Crystal record: Ga2AlP2As (I4/mmm)

This crystal was derived from In2AlP2As (I4/mmm; itself made from InP by substitution) by replacing In by Ga.

The geometry is from PBEsol (VASP, 450 eV cutoff) under symmetry constraints. Single-point runs followed with the hybrid HSE06 (VASP) and the hybrid N12-SX (VASP). Values from the machine-learned potential PET-OMAD-S follow a separate relaxation.

Computing times, on virtual CPUs of a shared Intel Xeon server
Method | k-points | One run
PBEsol (VASP) | 9×9×9 | 66 s on 1 CPU
r2SCAN (VASP) | 9×9×9 | 2.5 min on 1 CPU
HSE06 (VASP) | 8×8×8 | 7.4 min on 16 CPUs
N12-SX (VASP) | 8×8×8 | 8.5 min on 16 CPUs
PET-OMAD-S | n/a | under 1 s on 1 CPU
One run is the wall time to compute the 6-atom cell from scratch, at fixed geometry with those k-points, plus any analysis of its bands, orbitals and charges, which differs between methods. HSE06 (VASP) takes its exact exchange from every second k-point along each axis. N12-SX (VASP) takes its exact exchange from every second k-point along each axis.

PBEsol: This metal's shear constants change too much with the k-mesh or smearing to give. The formation energy's elemental references include orthorhombic P. HSE06 tends to make a metal's bands too wide and its moments too large, so a GGA is often nearer to measurement. N12-SX tends to make a metal's bands too wide and its moments too large, so a GGA is often nearer to measurement. N12-SX is a screened hybrid of the Minnesota family, on a nonseparable gradient form that was fitted to molecules and solids. The density of states is a broadened average over interpolated bands, and can be 20% or more from the value at the Fermi level itself.

Property | Method and value
Formation energy (eV/atom) | PBEsol gives −0.125, PET-OMAD-S gives −0.127
Volume per atom (Å³) | PBEsol gives 17.05, PET-OMAD-S gives 17.02
Bulk modulus (GPa) | PBEsol gives 95
Density of states at E_F (states/eV per atom) | PBEsol gives 0.49, HSE06 gives 0.36, N12-SX gives 0.35
Highest phonon at Γ (cm⁻¹) | PBEsol gives 268, PET-OMAD-S gives 265

It has no band gap in PBEsol, and the states at the Fermi level are mainly P p and As p. It has none in HSE06 or N12-SX either.

At 0 K, PBEsol finds no imaginary vibration at the zone centre, though PET-OMAD-S finds it unstable against strain.

data_Ga2AlP2As
_symmetry_space_group_name_H-M 'I4/mmm'
_symmetry_Int_Tables_number 139
_cell_length_a 3.643
_cell_length_b 3.643
_cell_length_c 15.419
_cell_angle_alpha 90
_cell_angle_beta 90
_cell_angle_gamma 90
loop_
_atom_site_label
_atom_site_fract_x
_atom_site_fract_y
_atom_site_fract_z
Al1 0 0 0
P1 0 0 0.1635
As1 0 0 0.5
Ga1 0 0 0.327